MgHg2Be2S5 (Imm2)

MgHg2Be2S5 was modelled from MgHg2Zn2Te5 (Imm2; itself made from MgHg4Te5 by substitution) by replacing Te by S, then replacing Zn by Be.

Method
Our DFT code relaxed the cell in HSE06, with our DFT code's soft PAW datasets, plane waves to 420 eV, Gaussian smearing of 0.02 eV, and energies, forces and stresses corrected to twice the k-points along each axis by r2SCAN's change. That geometry also served for G0W0@PBEsol (VASP). A copy was also relaxed with r2SCAN (our DFT code).

Computing times, on virtual CPUs of a shared AMD EPYC server
Method | k-points | One run
HSE06 (our DFT code) | 4×4×4 | 73 s on 2 CPUs
r2SCAN (our DFT code) | 6×6×6 | 77 s on 1 CPU
SCAN+rVV10 (VASP) | 6×6×6 | not given
r2SCAN+SOC (our DFT code) | 6×6×6 | 89 s on 2 CPUs
DD-RSH-CAM (VASP) | 3×3×3 | not given
G0W0@PBEsol (VASP) | 3×3×3 | not given
One run is the wall time to compute the 10-atom cell from scratch, at fixed geometry with those k-points, plus any analysis of its bands, orbitals and charges, which differs between methods. One run of DD-RSH-CAM (VASP) leaves out the run for its permittivity. Semilocal runs correct the energies, forces and stresses of HSE06 (our DFT code) for a coarse k-mesh, and a single run's time leaves them out.

The G0W0@PBEsol gap is rough, as its basis and k-mesh aren't fully converged. Spin-orbit coupling is left out of the properties listed below, though the crystal holds Hg. The formation energy's elemental references include the S8 molecule. The HSE06 k-mesh is coarse, which can put its gap about 0.05 eV off.

Structure
The crystal is orthorhombic, Imm2 (No. 44), with a = 3.758 Å, b = 3.772 Å, c = 28.404 Å. Its sites are Mg 2a (0, 0, 0.5157); Be 2a (0, 0, 0.6872), 2a (0, 0, 0.1086); S 2b (0, 1/2, 0.2254), 2b (1/2, 0, 0.1481), 2b (0, 1/2, 0.0698), 2b (0, 1/2, 0.4629), 2b (1/2, 0, 0.3443); Hg 2a (0, 0, 0.9032), 2a (0, 0, 0.2848).

Properties
Property | Method and value
Band gap (eV) | HSE06 gives 1.79, G0W0@PBEsol gives 1.58, r2SCAN gives 1.18
Formation energy (eV/atom) | HSE06 gives −0.795, r2SCAN gives −0.829
Volume per atom (Å³) | HSE06 gives 20.13, r2SCAN gives 20.21
Harmonic-mean electron mass (m_e) | r2SCAN gives 0.230

In HSE06 the gap is direct. The hybrid DD-RSH-CAM in the program VASP disagrees on the band gap, giving 2.56 eV.

Stability
At 0 K, HSE06 finds no imaginary vibration at the zone centre, though PBEsol in our DFT code finds a vibration that is very soft or unstable.